Crystal record: SrAu2In (P63/mmc)

The starting structure is a calculated one from the Alexandria database (agm002243881).

Method
The geometry is from r2SCAN (our DFT code, 500 eV cutoff) under symmetry constraints. Single-point runs followed with the hybrid HSE06 (our DFT code). Values from PBEsol (our DFT code) and the machine-learned potential MACE-MPA-0 follow a separate relaxation.

Computing times, on virtual CPUs of a shared AMD EPYC server
Method | k-points | One run
r2SCAN (our DFT code) | 9×9×4 | 60 s on 1 CPU
r2SCAN (VASP) | 9×9×4 | not given
PBEsol (our DFT code) | 9×9×4 | 32 s on 1 CPU
r2SCAN-L (VASP) | 9×9×4 | not given
r2SCAN+SOC (our DFT code) | 9×9×4 | 56 s on 2 CPUs
HSE06 (our DFT code) | 9×9×4 | 35 s on 12 CPUs
MACE-MPA-0 | n/a | under 1 s on 1 CPU
One run is the wall time to compute the 8-atom cell from scratch, at fixed geometry with those k-points, plus any analysis of its bands, orbitals and charges, which differs between methods.

HSE06 tends to make a metal's bands too wide and its moments too large, so a GGA is often nearer to measurement. The density of states is a broadened average over interpolated bands, and can be 20% or more from the value at the Fermi level itself.

Properties
Property | Method and value
Formation energy (eV/atom) | r2SCAN gives −0.640, PBEsol gives −0.566, MACE-MPA-0 gives −0.588
Volume per atom (Å³) | r2SCAN gives 24.86, PBEsol gives 23.58, MACE-MPA-0 gives 25.35
Bulk modulus (GPa) | PBEsol gives 60, MACE-MPA-0 gives 45
Density of states at E_F (states/eV per atom) | r2SCAN gives 0.44, HSE06 gives 0.37, PBEsol gives 0.46
Highest phonon at Γ (cm⁻¹) | PBEsol gives 139, MACE-MPA-0 gives 118

It has no band gap in r2SCAN. It has none in HSE06 either.

Stability
At 0 K, PBEsol finds no imaginary vibration at the zone centre.

Structure
The crystal is hexagonal, P63/mmc (No. 194), with a = 4.768 Å, c = 10.101 Å. Its sites are Sr 2c (1/3, 2/3, 1/4); In 2a (0, 0, 0); Au 4f (2/3, 1/3, 0.0718).